Hf6Co4SiGe5 (Cm)

Hf6Co4SiGe5 was built from Hf3Co2Si3 (Cmcm) by replacing 83.3% of the Si by Ge in an ordered pattern.

How was it computed?
The DFT code relaxed the cell in r2SCAN, with the DFT code's soft PAW datasets, plane waves to 500 eV, Gaussian smearing of 0.1 eV. A copy was also relaxed with the hybrid HSE06 and PBEsol.

Computing times, on virtual CPUs of a shared AMD EPYC server
Method | k-points | One run
r2SCAN | 9×9×3 | 3.4 min on 4 CPUs
PBEsol | 9×9×3 | 3.5 min on 2 CPUs
r2SCAN (second run) | 9×9×3 | 3.4 min on 2 CPUs
HSE06 | 9×9×3 | 4.4 min on 16 CPUs
One run is the wall time to compute the 16-atom cell from scratch, at fixed geometry with those k-points, plus any analysis of its bands, orbitals and charges, which differs between methods.

The properties listed below are for a state with no moment on Co. HSE06 tends to make a metal's bands too wide and its moments too large, so a GGA is often nearer to measurement. The density of states is a broadened average over interpolated bands, and can be 20% or more from the value at the Fermi level itself.

Where are the atoms?
The crystal is monoclinic (Cm). Its primitive cell in extended XYZ format, in Å:
16
Lattice="1.9404 -4.9343 -0.0641 1.9404 4.9343 0.0641 0 0.166 13.0914" pbc="T T T"
Ge 1.94 3.478 3.401
Ge 1.94 -3.312 9.701
Ge 1.94 -3.684 0.399
Ge 1.94 3.844 12.702
Ge 1.94 3.962 7.233
Si 1.94 -3.733 5.845
Co 1.94 -2.172 7.489
Co 1.94 2.257 5.572
Co 1.94 2.06 1.477
Co 1.94 -1.899 11.625
Hf 1.94 -3.508 3.19
Hf 1.94 3.668 9.921
Hf 1.94 -0.704 1.509
Hf 1.94 0.861 11.583
Hf 1.94 0.892 7.97
Hf 1.94 -0.682 5.113

What does the calculation predict?
Method | Formation energy (eV/atom) | Volume per atom (Å³) | Density of states within 0.4 eV of E_F (states/eV per atom)
r2SCAN | −0.667 | 15.67 | 0.58
HSE06 | −0.608 | 15.67 | 0.38
PBEsol | −0.762 | 15.43 | 0.64

It has no band gap in r2SCAN, and the states at the Fermi level are mainly Hf d and Co d. It has none in HSE06 either.

What is known of its stability?
At 0 K, the machine-learned potential SevenNet-0 finds no imaginary vibration in a supercell of 64 atoms. Its r2SCAN energy of mixing from Hf3Co2Si3 and Hf3Co2Ge3 in the Cmcm structure is −10 meV/atom.